Relaxed structures: Ti5C2N3

The amount of B in Ti5C2N3 was varied, by putting it in place of one C atom in cells of 30 and 20 atoms. In each cell the atoms and the lattice relaxed.

Ti5C2N3 (R-3m), relaxed in r2SCAN+rVV10 (VASP):
{"group": "R-3m", "cell": {"a": 3.017, "c": 37.01}, "sites": [["C", "6c", 0, 0, 0.0998], ["N", "3b", 0, 0, 0.5], ["N", "6c", 0, 0, 0.301], ["Ti", "3a", 0, 0, 0], ["Ti", "6c", 0, 0, 0.2007], ["Ti", "6c", 0, 0, 0.4]]}

B substituting for C in Ti5C2N3 (R-3m), 16.7% B, relaxed in PBEsol (VASP):
30
Lattice="-4.5075 -2.6024 0.0008 4.5081 -2.6035 -0.0004 1.5009 0.8665 12.287" pbc="T T T"
Ti -1.503 -2.603 0.014
Ti 1.502 -2.603 0.013
Ti 0 0 0.01
N -3.005 -1.735 1.203
N 0 -1.735 1.204
N 3.006 -1.736 1.203
Ti 0 -3.47 2.453
Ti -1.503 -0.868 2.453
Ti 1.503 -0.868 2.453
C -1.504 -2.602 3.675
C 1.503 -2.605 3.674
C 0.001 0 3.675
Ti -3.005 -1.735 4.89
Ti 0 -1.735 4.888
Ti 3.006 -1.735 4.887
N 0.002 -3.472 6.128
N -1.505 -0.869 6.127
N 1.502 -0.866 6.127
Ti -1.481 -2.617 7.366
Ti 1.501 -2.578 7.366
Ti -0.025 -0.014 7.366
B -3.006 -1.736 8.61
C -0.001 -1.736 8.608
C 3.004 -1.737 8.608
Ti -0.026 -3.457 9.856
Ti -1.48 -0.854 9.855
Ti 1.501 -0.897 9.856
N -1.505 -2.603 11.104
N 1.501 -2.606 11.104
N 0 0 11.104

B substituting for C in Ti5C2N3 (R-3m), 25% B, relaxed in PBEsol (VASP):
20
Lattice="3.0052 0 0 -1.5026 -2.6026 0 -1.5026 0.8675 -24.6815" pbc="T T T"
Ti 0 -1.735 -24.591
N -1.503 -0.868 -23.417
Ti 0 0 -22.167
C 0 -1.735 -20.941
Ti -1.503 -0.868 -19.735
N 0 0 -18.492
Ti 0 -1.735 -17.246
C -1.503 -0.868 -16.036
Ti 0 0 -14.818
N 0 -1.735 -13.564
Ti -1.503 -0.868 -12.369
N 0 0 -11.182
Ti 0 -1.735 -9.934
C 1.503 -0.868 -8.707
Ti 0 0 -7.499
N 0 -1.735 -6.252
Ti 1.503 -0.868 -5.032
B 0 0 -3.693
Ti 0 -1.735 -2.356
N 1.503 -0.868 -1.125

B substituting for C in Ti5C2N3 (R-3m), 25% B, relaxed in r2SCAN+rVV10 (VASP):
20
Lattice="3.0249 0 0 -1.5124 -2.6196 0 -1.5124 0.8732 -24.8344" pbc="T T T"
Ti 0 -1.746 -24.744
N -1.512 -0.873 -23.568
Ti 0 0 -22.301
C 0 -1.746 -21.071
Ti -1.512 -0.873 -19.862
N 0 0 -18.607
Ti 0 -1.746 -17.349
C -1.512 -0.873 -16.136
Ti 0 0 -14.915
N 0 -1.746 -13.644
Ti -1.512 -0.873 -12.447
N 0 0 -11.254
Ti 0 -1.746 -9.988
C 1.512 -0.873 -8.76
Ti 0 0 -7.546
N 0 -1.746 -6.292
Ti 1.512 -0.873 -5.049
B 0 0 -3.715
Ti 0 -1.746 -2.387
N 1.512 -0.873 -1.127
